Relaxed structures: Pb2Sn4S3Se3

A uniaxial stress strained Pb2Sn4S3Se3 along [001]. Positive strain is tensile. Indices refer to the conventional cell of the ordered crystal (Pm). On the hexagonal axes of the simpler crystal in which S and Se aren't told apart, [001] is of the type <0001>. The atoms and the rest of the lattice relaxed, so that the only stress is the imposed one.

Pb2Sn4S3Se3 (Pm), relaxed in rSCAN (VASP):
{"group": "Pm", "cell": {"a": 7.378, "b": 4.207, "c": 10.542, "beta": 90.37}, "sites": [["Pb", "1a", 0.9993, 0, 0.986], ["Pb", "1b", 0.4911, 0.5, 0.9882], ["S", "1a", 0.3232, 0, 0.8502], ["S", "1a", 0.657, 0, 0.1888], ["S", "1b", 0.8576, 0.5, 0.8257], ["Se", "1a", 0.993, 0, 0.5164], ["Se", "1b", 0.1865, 0.5, 0.1674], ["Se", "1b", 0.5196, 0.5, 0.5015], ["Sn", "1a", 0.3442, 0, 0.3197], ["Sn", "1a", 0.6719, 0, 0.6574], ["Sn", "1b", 0.1464, 0.5, 0.671], ["Sn", "1b", 0.8103, 0.5, 0.3277]]}

Pb2Sn4S3Se3 (Pm), -0.5% uniaxial strain along [001], relaxed in PBE (GPAW):
{"group": "Pm", "cell": {"a": 7.363, "b": 4.244, "c": 10.455, "beta": 90.13}, "sites": [["Pb", "1a", 0.9991, 0, 0.0124], ["Pb", "1b", 0.4972, 0.5, 0.0113], ["S", "1a", 0.3329, 0, 0.1584], ["S", "1a", 0.6657, 0, 0.8188], ["S", "1b", 0.841, 0.5, 0.1698], ["Se", "1a", 0.9994, 0, 0.4908], ["Se", "1b", 0.1721, 0.5, 0.8271], ["Se", "1b", 0.5054, 0.5, 0.4928], ["Sn", "1a", 0.3429, 0, 0.6738], ["Sn", "1a", 0.669, 0, 0.3352], ["Sn", "1b", 0.1562, 0.5, 0.3339], ["Sn", "1b", 0.819, 0.5, 0.6757]]}

Pb2Sn4S3Se3 (Pm), -0.5% uniaxial strain along [001], relaxed in rSCAN (VASP):
{"group": "Pm", "cell": {"a": 7.39, "b": 4.211, "c": 10.484, "beta": 90.27}, "sites": [["Pb", "1a", 0.9995, 0, 0.9869], ["Pb", "1b", 0.4913, 0.5, 0.9881], ["S", "1a", 0.3229, 0, 0.8487], ["S", "1a", 0.6568, 0, 0.1872], ["S", "1b", 0.8572, 0.5, 0.8264], ["Se", "1a", 0.9927, 0, 0.515], ["Se", "1b", 0.1863, 0.5, 0.1682], ["Se", "1b", 0.5195, 0.5, 0.5022], ["Sn", "1a", 0.3445, 0, 0.3205], ["Sn", "1a", 0.6722, 0, 0.6584], ["Sn", "1b", 0.1468, 0.5, 0.6708], ["Sn", "1b", 0.8105, 0.5, 0.3276]]}

Pb2Sn4S3Se3 (Pm), -0.5% uniaxial strain along [001], relaxed in LDA (CP2K):
{"group": "Pm", "cell": {"a": 7.164, "b": 4.134, "c": 10.049, "beta": 90.04}, "sites": [["Pb", "1a", 0.9937, 0, 0.0054], ["Pb", "1b", 0.503, 0.5, 0.0033], ["S", "1a", 0.3367, 0, 0.1678], ["S", "1a", 0.6697, 0, 0.8316], ["S", "1b", 0.8352, 0.5, 0.1728], ["Se", "1a", 0.0018, 0, 0.4992], ["Se", "1b", 0.1683, 0.5, 0.8326], ["Se", "1b", 0.5016, 0.5, 0.4961], ["Sn", "1a", 0.3367, 0, 0.6665], ["Sn", "1a", 0.6641, 0, 0.3261], ["Sn", "1b", 0.1634, 0.5, 0.3275], ["Sn", "1b", 0.8258, 0.5, 0.6713]]}

Pb2Sn4S3Se3 (Pm), -1% uniaxial strain along [001], relaxed in PBE (GPAW):
{"group": "Pm", "cell": {"a": 7.373, "b": 4.249, "c": 10.403, "beta": 90.13}, "sites": [["Pb", "1a", 0.9989, 0, 0.0116], ["Pb", "1b", 0.4972, 0.5, 0.0108], ["S", "1a", 0.3329, 0, 0.1594], ["S", "1a", 0.6657, 0, 0.8199], ["S", "1b", 0.8411, 0.5, 0.1701], ["Se", "1a", 0.9994, 0, 0.4917], ["Se", "1b", 0.1723, 0.5, 0.8273], ["Se", "1b", 0.5055, 0.5, 0.4929], ["Sn", "1a", 0.3428, 0, 0.6731], ["Sn", "1a", 0.6689, 0, 0.3344], ["Sn", "1b", 0.1561, 0.5, 0.3334], ["Sn", "1b", 0.819, 0.5, 0.6753]]}

Pb2Sn4S3Se3 (Pm), -1% uniaxial strain along [001], relaxed in rSCAN (VASP):
{"group": "Pm", "cell": {"a": 7.412, "b": 4.213, "c": 10.432, "beta": 90.16}, "sites": [["Pb", "1a", 0.9997, 0, 0.9878], ["Pb", "1b", 0.491, 0.5, 0.9878], ["S", "1a", 0.3224, 0, 0.8475], ["S", "1a", 0.6564, 0, 0.186], ["S", "1b", 0.8574, 0.5, 0.827], ["Se", "1a", 0.9922, 0, 0.5139], ["Se", "1b", 0.1866, 0.5, 0.1687], ["Se", "1b", 0.5197, 0.5, 0.5029], ["Sn", "1a", 0.3448, 0, 0.3213], ["Sn", "1a", 0.6727, 0, 0.6592], ["Sn", "1b", 0.1467, 0.5, 0.6706], ["Sn", "1b", 0.8104, 0.5, 0.3273]]}

Pb2Sn4S3Se3 (Pm), -1% uniaxial strain along [001], relaxed in LDA (CP2K):
{"group": "Pm", "cell": {"a": 7.178, "b": 4.141, "c": 9.998, "beta": 90.04}, "sites": [["Pb", "1a", 0.9935, 0, 0.0054], ["Pb", "1b", 0.5029, 0.5, 0.0033], ["S", "1a", 0.3372, 0, 0.1678], ["S", "1a", 0.67, 0, 0.8316], ["S", "1b", 0.8355, 0.5, 0.1727], ["Se", "1a", 0.0021, 0, 0.4992], ["Se", "1b", 0.1685, 0.5, 0.8326], ["Se", "1b", 0.5019, 0.5, 0.4961], ["Sn", "1a", 0.3362, 0, 0.6665], ["Sn", "1a", 0.6637, 0, 0.326], ["Sn", "1b", 0.1631, 0.5, 0.3274], ["Sn", "1b", 0.8255, 0.5, 0.6713]]}

Pb2Sn4S3Se3 (Pm), -1.5% uniaxial strain along [001], relaxed in PBE (GPAW) (doubtful):
{"group": "Pm", "cell": {"a": 7.384, "b": 4.255, "c": 10.35, "beta": 90.13}, "sites": [["Pb", "1a", 0.9987, 0, 0.0109], ["Pb", "1b", 0.4972, 0.5, 0.0103], ["S", "1a", 0.3328, 0, 0.1603], ["S", "1a", 0.6657, 0, 0.8209], ["S", "1b", 0.8414, 0.5, 0.1703], ["Se", "1a", 0.9993, 0, 0.4925], ["Se", "1b", 0.1726, 0.5, 0.8275], ["Se", "1b", 0.5058, 0.5, 0.4931], ["Sn", "1a", 0.3426, 0, 0.6725], ["Sn", "1a", 0.6687, 0, 0.3338], ["Sn", "1b", 0.156, 0.5, 0.3329], ["Sn", "1b", 0.819, 0.5, 0.6749]]}

Pb2Sn4S3Se3 (Pm), -1.5% uniaxial strain along [001], relaxed in rSCAN (VASP):
{"group": "Pm", "cell": {"a": 7.437, "b": 4.219, "c": 10.379, "beta": 90.18}, "sites": [["Pb", "1a", 0.0002, 0, 0.9887], ["Pb", "1b", 0.4901, 0.5, 0.9874], ["S", "1a", 0.3199, 0, 0.8466], ["S", "1a", 0.6543, 0, 0.1849], ["S", "1b", 0.859, 0.5, 0.8275], ["Se", "1a", 0.9905, 0, 0.5129], ["Se", "1b", 0.188, 0.5, 0.1692], ["Se", "1b", 0.5212, 0.5, 0.5034], ["Sn", "1a", 0.3463, 0, 0.3215], ["Sn", "1a", 0.6743, 0, 0.6595], ["Sn", "1b", 0.1461, 0.5, 0.671], ["Sn", "1b", 0.8099, 0.5, 0.3274]]}

Pb2Sn4S3Se3 (Pm), -1.5% uniaxial strain along [001], relaxed in LDA (CP2K):
{"group": "Pm", "cell": {"a": 7.19, "b": 4.148, "c": 9.948, "beta": 90.04}, "sites": [["Pb", "1a", 0.9934, 0, 0.0055], ["Pb", "1b", 0.5029, 0.5, 0.0034], ["S", "1a", 0.3373, 0, 0.1678], ["S", "1a", 0.6701, 0, 0.8316], ["S", "1b", 0.8355, 0.5, 0.1726], ["Se", "1a", 0.0022, 0, 0.4992], ["Se", "1b", 0.1685, 0.5, 0.8326], ["Se", "1b", 0.5019, 0.5, 0.496], ["Sn", "1a", 0.3362, 0, 0.6666], ["Sn", "1a", 0.6636, 0, 0.3261], ["Sn", "1b", 0.163, 0.5, 0.3274], ["Sn", "1b", 0.8255, 0.5, 0.6713]]}

Pb2Sn4S3Se3 (Pm), -1.5% uniaxial strain along [001], other dimensions held, relaxed in PBE (GPAW):
{"group": "Pm", "cell": {"a": 7.352, "b": 4.239, "c": 10.35, "beta": 90.12}, "sites": [["Pb", "1a", 0.9985, 0, 0.0105], ["Pb", "1b", 0.4991, 0.5, 0.0097], ["S", "1a", 0.3335, 0, 0.1613], ["S", "1a", 0.6663, 0, 0.8218], ["S", "1b", 0.8379, 0.5, 0.1705], ["Se", "1a", 0.9998, 0, 0.4932], ["Se", "1b", 0.1698, 0.5, 0.8276], ["Se", "1b", 0.5032, 0.5, 0.4932], ["Sn", "1a", 0.3425, 0, 0.6714], ["Sn", "1a", 0.6689, 0, 0.3325], ["Sn", "1b", 0.1591, 0.5, 0.3332], ["Sn", "1b", 0.8214, 0.5, 0.675]]}

Pb2Sn4S3Se3 (Pm), -1.5% uniaxial strain along [001], other dimensions held, relaxed in rSCAN (VASP):
{"group": "Pm", "cell": {"a": 7.381, "b": 4.208, "c": 10.379, "beta": 90.37}, "sites": [["Pb", "1a", 0.9995, 0, 0.989], ["Pb", "1b", 0.4926, 0.5, 0.989], ["S", "1a", 0.3219, 0, 0.8455], ["S", "1a", 0.6563, 0, 0.1839], ["S", "1b", 0.855, 0.5, 0.8261], ["Se", "1a", 0.9922, 0, 0.512], ["Se", "1b", 0.1839, 0.5, 0.1686], ["Se", "1b", 0.5174, 0.5, 0.5027], ["Sn", "1a", 0.3459, 0, 0.3227], ["Sn", "1a", 0.6735, 0, 0.6607], ["Sn", "1b", 0.149, 0.5, 0.6715], ["Sn", "1b", 0.8128, 0.5, 0.3282]]}

Pb2Sn4S3Se3 (Pm), -1.5% uniaxial strain along [001], other dimensions held, relaxed in LDA (CP2K):
{"group": "Pm", "cell": {"a": 7.154, "b": 4.127, "c": 9.948, "beta": 90.08}, "sites": [["Pb", "1a", 0.9949, 0, 0.0057], ["Pb", "1b", 0.5043, 0.5, 0.003], ["S", "1a", 0.3345, 0, 0.168], ["S", "1a", 0.6673, 0, 0.8315], ["S", "1b", 0.8339, 0.5, 0.173], ["Se", "1a", 0.0004, 0, 0.4994], ["Se", "1b", 0.1671, 0.5, 0.8326], ["Se", "1b", 0.5006, 0.5, 0.496], ["Sn", "1a", 0.3384, 0, 0.6669], ["Sn", "1a", 0.6661, 0, 0.3264], ["Sn", "1b", 0.1653, 0.5, 0.3269], ["Sn", "1b", 0.8272, 0.5, 0.6706]]}
